Crystal record: Ba2AgHgBi2 (P-6m2)

Ba2AgHgBi2 was derived from Ba2AgHgAs2 (P-6m2; itself made from BaAgSb by substitution) by replacing As by Bi.

PBE: plane-wave DFT (our DFT code), gave the structure
MACE-MPA-0: machine-learned potential, relaxed for itself
r2SCAN: meta-GGA DFT (our DFT code), relaxed for itself
PBEsol: plane-wave DFT (VASP), relaxed for itself

Computing times, on virtual CPUs of a shared Intel Xeon (Granite Rapids) server
Method | k-points | One run
PBE (our DFT code) | 9×9×4 | 32 s on 1 CPU
PBEsol (VASP) | 9×9×4 | not given
r2SCAN (our DFT code) | 9×9×4 | 1.8 min on 1 CPU
MACE-MPA-0 | n/a | under 1 s on 1 CPU
One run is the wall time to compute the 6-atom cell from scratch, at fixed geometry with those k-points, plus any analysis of its bands, orbitals and charges, which differs between methods.

The density of states is a broadened average over interpolated bands, and can be 20% or more from the value at the Fermi level itself. The orbitals' densities at the program's own Fermi level add up to more than the PBE density of states. Two such values in three are over 10% too low, and some by half. PBE: This metal's shear constants change too much with the k-mesh or smearing to give.

The crystal is hexagonal (P-6m2). Its primitive cell in POSCAR format:
Ba2AgHgBi2
1.0
5.2027 0 0
-2.6013 4.5057 0
0 0 9.0624
Bi Ag Ba Hg
2 1 2 1
Direct
0.6667 0.3333 0
0.3333 0.6667 0.5
0.6667 0.3333 0.5
0 0 0.7455
0 0 0.2545
0.3333 0.6667 0

At 0 K, PBE finds a vibration that is very soft or unstable.

Formation energy (eV/atom): PBE gives −0.633, MACE-MPA-0 gives −0.629, r2SCAN gives −0.739
Volume per atom (Å³): PBE gives 35.41, MACE-MPA-0 gives 35.36, r2SCAN gives 34.77, PBEsol gives 33.25
Bulk modulus (GPa): PBE gives 29, MACE-MPA-0 gives 25
Density of states at E_F (states/eV per atom): PBE gives 0.31, r2SCAN gives 0.30, PBEsol gives 0.34
Highest phonon at Γ (cm⁻¹): PBE gives 95, MACE-MPA-0 gives 98

It has no band gap in PBE.